Relaxed structures: NiWO4

In NiWO4, one Ni atom in 4 was replaced by Fe, Cu or Pt. All runs used one cell of 24 atoms, in which the atoms and the lattice relaxed.

NiWO4 (P2/c), spin-polarized, relaxed in PBEsol (VASP):
{"group": "P2/c", "cell": {"a": 4.532, "b": 5.625, "c": 4.907, "beta": 90.05}, "sites": [["Ni", "2e", 0, 0.1519, 0.25], ["O", "4g", 0.2374, 0.1202, 0.9076], ["O", "4g", 0.2756, 0.3896, 0.427], ["W", "2f", 0.5, 0.3234, 0.75]]}

Fe substituting for Ni in NiWO4 (P2/c), 1 in 4, spin-polarized, relaxed in PBEsol (VASP):
24
Lattice="-4.575 0 4.9278 4.5536 0 4.9119 -4.5643 5.6276 0.008" pbc="T T T"
W -2.285 1.843 1.234
Ni -4.568 4.773 1.223
O -1.087 0.681 1.99
O -1.268 3.435 2.109
O -3.3 2.184 2.829
O -3.493 4.951 2.923
Fe -0.008 0.92 3.69
W -2.305 3.806 3.692
O -1.097 4.933 4.459
O -5.652 4.951 4.472
O -5.844 2.184 4.566
O -1.257 2.177 4.566
O -3.307 3.43 5.278
O 1.252 3.435 5.271
O -3.487 0.681 5.382
O 1.07 0.681 5.389
W -2.296 1.821 6.154
Ni -4.576 4.773 6.173
O -1.104 0.681 6.926
O -1.284 3.43 7.03
O -3.334 2.177 7.742
O -3.494 4.933 7.849
Ni -0.019 0.848 8.61
W -2.286 3.806 8.615

Cu substituting for Ni in NiWO4 (P2/c), 1 in 4, spin-polarized, relaxed in PBEsol (VASP):
24
Lattice="-4.5477 0 4.9162 4.5364 0 4.9094 -4.5421 5.6247 0.0034" pbc="T T T"
W -2.272 1.823 1.23
Ni -4.547 4.772 1.228
O -1.09 0.651 1.97
O -1.243 3.422 2.11
O -3.288 2.184 2.823
O -3.463 4.915 2.884
Cu -0.004 0.911 3.685
W -2.279 3.809 3.69
O -5.629 4.915 4.492
O -1.078 4.957 4.452
O -5.804 2.184 4.553
O -1.274 2.208 4.569
O -3.3 3.446 5.28
O 1.235 3.422 5.259
O -3.475 0.679 5.368
O 1.081 0.651 5.399
W -2.278 1.822 6.143
Ni -4.546 4.772 6.148
O -1.081 0.679 6.918
O -1.257 3.446 7.006
O -3.282 2.208 7.717
O -3.479 4.957 7.833
Ni -0.01 0.855 8.597
W -2.277 3.809 8.596

Pt substituting for Ni in NiWO4 (P2/c), 1 in 4, spin-polarized, relaxed in PBEsol (VASP):
24
Lattice="-4.5788 0 4.9905 4.5279 0 4.9457 -4.5534 5.6363 0.0224" pbc="T T T"
Ni -4.564 4.773 1.213
W -2.283 1.898 1.253
O -1.087 0.674 1.99
O -1.258 3.432 2.137
O -3.301 2.187 2.863
O -3.486 4.936 2.919
Pt -0.019 0.811 3.726
W -2.29 3.781 3.749
O -1.103 4.949 4.483
O -5.844 2.187 4.634
O -1.251 2.201 4.611
O -5.659 4.936 4.578
O 1.22 3.432 5.315
O -3.301 3.463 5.343
O -3.496 0.713 5.448
O 1.049 0.674 5.462
W -2.308 1.851 6.221
Ni -4.581 4.773 6.284
O -1.121 0.713 6.995
O -1.315 3.463 7.1
O -3.366 2.201 7.831
O -3.514 4.949 7.96
Ni -0.044 0.853 8.694
W -2.327 3.781 8.694
